Relaxed structures: ZrNiGe

Hydrostatic pressure was applied to ZrNiGe. The atoms and the lattice relaxed at each pressure.

ZrNiGe (P4/nmm), relaxed in optPBE-vdW (VASP):
{"group": "P4/nmm", "origin": 2, "cell": {"a": 3.873, "c": 6.47}, "sites": [["Ge", "2c", 0.25, 0.25, 0.2412], ["Ni", "2a", 0.25, 0.75, 0], ["Zr", "2c", 0.25, 0.25, 0.6771]]}

ZrNiGe (P4/nmm), at 5 GPa, relaxed in r2SCAN (VASP):
{"group": "P4/nmm", "origin": 2, "cell": {"a": 3.798, "c": 6.37}, "sites": [["Ge", "2c", 0.25, 0.25, 0.2373], ["Ni", "2a", 0.25, 0.75, 0], ["Zr", "2c", 0.25, 0.25, 0.675]]}

ZrNiGe (P4/nmm), at 5 GPa, relaxed in PBEsol (VASP):
{"group": "P4/nmm", "origin": 2, "cell": {"a": 3.771, "c": 6.342}, "sites": [["Ge", "2c", 0.25, 0.25, 0.238], ["Ni", "2a", 0.25, 0.75, 0], ["Zr", "2c", 0.25, 0.25, 0.6734]]}

ZrNiGe (P4/nmm), at 5 GPa, relaxed in optPBE-vdW (VASP):
{"group": "P4/nmm", "origin": 2, "cell": {"a": 3.825, "c": 6.418}, "sites": [["Ge", "2c", 0.25, 0.25, 0.2413], ["Ni", "2a", 0.25, 0.75, 0], ["Zr", "2c", 0.25, 0.25, 0.6746]]}

ZrNiGe (P4/nmm), at 10 GPa, relaxed in r2SCAN (VASP):
{"group": "P4/nmm", "origin": 2, "cell": {"a": 3.76, "c": 6.327}, "sites": [["Ge", "2c", 0.25, 0.25, 0.2376], ["Ni", "2a", 0.25, 0.75, 0], ["Zr", "2c", 0.25, 0.25, 0.6732]]}

ZrNiGe (P4/nmm), at 10 GPa, relaxed in PBEsol (VASP):
{"group": "P4/nmm", "origin": 2, "cell": {"a": 3.734, "c": 6.3}, "sites": [["Ge", "2c", 0.25, 0.25, 0.2384], ["Ni", "2a", 0.25, 0.75, 0], ["Zr", "2c", 0.25, 0.25, 0.6717]]}

ZrNiGe (P4/nmm), at 10 GPa, relaxed in optPBE-vdW (VASP):
{"group": "P4/nmm", "origin": 2, "cell": {"a": 3.784, "c": 6.372}, "sites": [["Ge", "2c", 0.25, 0.25, 0.2414], ["Ni", "2a", 0.25, 0.75, 0], ["Zr", "2c", 0.25, 0.25, 0.6727]]}

ZrNiGe (P4/nmm), at 15 GPa, relaxed in r2SCAN (VASP):
{"group": "P4/nmm", "origin": 2, "cell": {"a": 3.727, "c": 6.288}, "sites": [["Ge", "2c", 0.25, 0.25, 0.2379], ["Ni", "2a", 0.25, 0.75, 0], ["Zr", "2c", 0.25, 0.25, 0.6718]]}

ZrNiGe (P4/nmm), at 15 GPa, relaxed in PBEsol (VASP):
{"group": "P4/nmm", "origin": 2, "cell": {"a": 3.701, "c": 6.263}, "sites": [["Ge", "2c", 0.25, 0.25, 0.2388], ["Ni", "2a", 0.25, 0.75, 0], ["Zr", "2c", 0.25, 0.25, 0.6704]]}

ZrNiGe (P4/nmm), at 15 GPa, relaxed in optPBE-vdW (VASP):
{"group": "P4/nmm", "origin": 2, "cell": {"a": 3.748, "c": 6.33}, "sites": [["Ge", "2c", 0.25, 0.25, 0.2415], ["Ni", "2a", 0.25, 0.75, 0], ["Zr", "2c", 0.25, 0.25, 0.6712]]}
